Computed properties of ScTaP2 (P4/mmm)

This crystal was built from ScZrP2 (P4/mmm) by replacing Zr by Ta.

Structure relaxed by r2SCAN in a DFT program. Relaxed separately: the hybrid HSE06.

Computing times, on virtual CPUs of a shared AMD EPYC server
Method | k-points | One run
r2SCAN | 11×11×8 | 34 s on 1 CPU
r2SCAN+SOC | 11×11×8 | 52 s on 1 CPU
HSE06 | 9×9×7 | 60 s on 2 CPUs
One run is the wall time to compute the 4-atom cell from scratch, at fixed geometry with those k-points, plus any analysis of its bands, orbitals and charges, which differs between methods.

A machine-learned potential finds that this structure, once disturbed, distorts and gains at least 13 meV per atom. The formation energy's elemental references include orthorhombic P. The plasma energy is the unscreened one, from the bands' slopes on the Fermi surface, which was sampled on a fine grid of its own, and not on the k-mesh. It is not the plasmon's energy, which is shifted by transitions between bands. Among metals that have been measured, Drude fits to optical data mostly come within 10% of such values for simple and noble metals. They are up to about 40% lower for transition metals and their compounds, and lower still for strongly correlated ones. The mean over directions is a root mean square. Spin-orbit coupling can matter with Ta: in tests on metals with 5d elements, it lowered the plasma energy by 5% typically and 17% at most. The product ρλ of resistivity and mean free path follows from the Fermi surface alone, which was sampled on a fine grid of its own, and not on the k-mesh. It assumes one mean free path λ for all electrons, and gives neither ρ nor λ by itself. The smaller it is, the less resistivity a thin film's or wire's surfaces add. As a guide to real films it is rough: among metals that have been measured, fits to resistivity against thickness match it for some, and are larger for most, at times tenfold. The mean over directions is a harmonic one. Spin-orbit coupling can matter with Ta: in tests on W and Pt, it raised ρλ by 10 to 25%. HSE06 tends to make a metal's bands too wide and its moments too large, so a GGA is often nearer to measurement.

The crystal is tetragonal, P4/mmm (No. 123), with a = 3.643 Å, c = 5.111 Å. Its sites are P 1b (0, 0, 1/2), 1c (1/2, 1/2, 0); Sc 1a (0, 0, 0); Ta 1d (1/2, 1/2, 1/2).

At 0 K, PBEsol in a DFT program finds no imaginary vibration at the zone centre, though the machine-learned potential SevenNet-0 finds it unstable, with imaginary vibration at the zone centre (down to 34i cm⁻¹).

Formation energy (eV/atom): r2SCAN gives −1.111, HSE06 gives −1.105
Volume per atom (Å³): r2SCAN gives 16.96, HSE06 gives 16.78
Drude plasma energy (mean over directions), in eV: r2SCAN gives 6.44
Resistivity times mean free path, ρλ (mean over directions), in 10⁻¹⁶ Ω m²: r2SCAN gives 9.1

It has no band gap in r2SCAN, and the states at the Fermi level are mainly Ta d and Sc d. It has none in HSE06 either.